Relaxed structures: Mn2Sb

Shear strain was applied to Mn2Sb between [001] and [110]. The strain is the decrease of the right angle between them, in hundredths of a radian. Only the atoms relaxed in the strained cells.

Mn2Sb (P4/nmm), +2.25% shear strain between [001] and [110], spin-polarized, not the ground state, relaxed in PBEsol (VASP) (doubtful):
{"group": "C2/m", "cell": {"a": 5.468, "b": 5.467, "c": 6.24, "beta": 91.29}, "sites": [["Mn", "4g", 0, 0.2494, 0], ["Mn", "4i", 0.2428, 0.5, 0.7188], ["Sb", "4i", 0.2438, 0, 0.7094]]}

Mn2Sb (P4/nmm), +4.5% shear strain between [001] and [110], spin-polarized, not the ground state, relaxed in PBEsol (VASP) (doubtful):
{"group": "C2/m", "cell": {"a": 5.469, "b": 5.467, "c": 6.242, "beta": 92.58}, "sites": [["Mn", "4g", 0, 0.2487, 0], ["Mn", "4i", 0.2355, 0.5, 0.717], ["Sb", "4i", 0.2378, 0, 0.7099]]}
